Relaxed structures: Y2PdAg

Superlattices of Y2PdAg and Y2CdAg were built with (001) interfaces. Each has n planes of Pd and then n of Cd, and n was varied. Each stands free: its atoms and lattice relaxed, so the two kinds of layer share one in-plane lattice. The two pure crystals are given unstrained, in the same structure.

Y4CdPdAg2 (P4/mmm), 1 + 1 superlattice, relaxed in PBEsol (VASP):
{"group": "P4/mmm", "cell": {"a": 5.048, "c": 7.186}, "sites": [["Ag", "1b", 0, 0, 0.5], ["Ag", "1c", 0.5, 0.5, 0], ["Cd", "1a", 0, 0, 0], ["Pd", "1d", 0.5, 0.5, 0.5], ["Y", "4i", 0, 0.5, 0.2607]]}

Y4CdPdAg2 (P4/nmm), 2 + 2 superlattice, relaxed in PBEsol (VASP):
{"group": "P4/nmm", "origin": 2, "cell": {"a": 5.069, "c": 14.243}, "sites": [["Ag", "2c", 0.25, 0.25, 0.3779], ["Ag", "2c", 0.25, 0.25, 0.8739], ["Cd", "2c", 0.25, 0.25, 0.1292], ["Pd", "2c", 0.25, 0.25, 0.6196], ["Y", "2a", 0.25, 0.75, 0], ["Y", "2b", 0.25, 0.75, 0.5], ["Y", "4f", 0.25, 0.75, 0.2596]]}

Y2CdAg (Fm-3m), relaxed in PBEsol (VASP):
{"group": "Fm-3m", "cell": {"a": 7.276}, "sites": [["Ag", "4b", 0, 0, 0.5], ["Cd", "4a", 0, 0, 0], ["Y", "8c", 0.25, 0.25, 0.25]]}
